Relaxed structures: LaYAg2

In LaYAg2, every Ag atom was replaced by Cu or Pd. Each began in the structure of LaYAg2, and the atoms and the lattice relaxed within its symmetry.

LaYAg2 (P4/mmm), relaxed in optPBE-vdW (VASP):
{"group": "P4/mmm", "cell": {"a": 3.72, "c": 7.546}, "sites": [["Ag", "2h", 0.5, 0.5, 0.2752], ["La", "1a", 0, 0, 0], ["Y", "1b", 0, 0, 0.5]]}

LaYAg2 (P4/mmm), relaxed in r2SCAN+SOC (our DFT code):
{"group": "P4/mmm", "cell": {"a": 3.697, "c": 7.518}, "sites": [["Ag", "2h", 0.5, 0.5, 0.2771], ["La", "1a", 0, 0, 0], ["Y", "1b", 0, 0, 0.5]]}

LaYCu2 (P4/mmm), relaxed in PBEsol (our DFT code):
{"group": "P4/mmm", "cell": {"a": 3.488, "c": 7.073}, "sites": [["Cu", "2h", 0.5, 0.5, 0.2781], ["La", "1a", 0, 0, 0], ["Y", "1b", 0, 0, 0.5]]}

LaYCu2 (P4/mmm), relaxed in optPBE-vdW (VASP):
{"group": "P4/mmm", "cell": {"a": 3.569, "c": 7.191}, "sites": [["Cu", "2h", 0.5, 0.5, 0.2766], ["La", "1a", 0, 0, 0], ["Y", "1b", 0, 0, 0.5]]}

LaYCu2 (P4/mmm), relaxed in r2SCAN+SOC (our DFT code):
{"group": "P4/mmm", "cell": {"a": 3.544, "c": 7.137}, "sites": [["Cu", "2h", 0.5, 0.5, 0.2796], ["La", "1a", 0, 0, 0], ["Y", "1b", 0, 0, 0.5]]}

LaYPd2 (P4/mmm), relaxed in optPBE-vdW (VASP):
{"group": "P4/mmm", "cell": {"a": 3.598, "c": 7.25}, "sites": [["La", "1a", 0, 0, 0], ["Pd", "2h", 0.5, 0.5, 0.2721], ["Y", "1b", 0, 0, 0.5]]}

LaYPd2 (P4/mmm), relaxed in r2SCAN+SOC (our DFT code):
{"group": "P4/mmm", "cell": {"a": 3.577, "c": 7.205}, "sites": [["La", "1a", 0, 0, 0], ["Pd", "2h", 0.5, 0.5, 0.2733], ["Y", "1b", 0, 0, 0.5]]}

LaYPd2 (P4/mmm), held on the lattice of LaYAg2, relaxed in r2SCAN (our DFT code):
{"group": "P4/mmm", "cell": {"a": 3.698, "c": 7.521}, "sites": [["La", "1a", 0, 0, 0], ["Pd", "2h", 0.5, 0.5, 0.2767], ["Y", "1b", 0, 0, 0.5]]}

LaYPd2 (P4/mmm), held on the lattice of LaYAg2, relaxed in PBEsol (our DFT code):
{"group": "P4/mmm", "cell": {"a": 3.629, "c": 7.474}, "sites": [["La", "1a", 0, 0, 0], ["Pd", "2h", 0.5, 0.5, 0.2755], ["Y", "1b", 0, 0, 0.5]]}

LaYPd2 (P4/mmm), held on the lattice of LaYAg2, relaxed in optPBE-vdW (VASP):
{"group": "P4/mmm", "cell": {"a": 3.72, "c": 7.545}, "sites": [["La", "1a", 0, 0, 0], ["Pd", "2h", 0.5, 0.5, 0.2744], ["Y", "1b", 0, 0, 0.5]]}

LaYPd2 (P4/mmm), held on the lattice of LaYAg2, relaxed in r2SCAN+SOC (our DFT code):
{"group": "P4/mmm", "cell": {"a": 3.697, "c": 7.518}, "sites": [["La", "1a", 0, 0, 0], ["Pd", "2h", 0.5, 0.5, 0.2765], ["Y", "1b", 0, 0, 0.5]]}
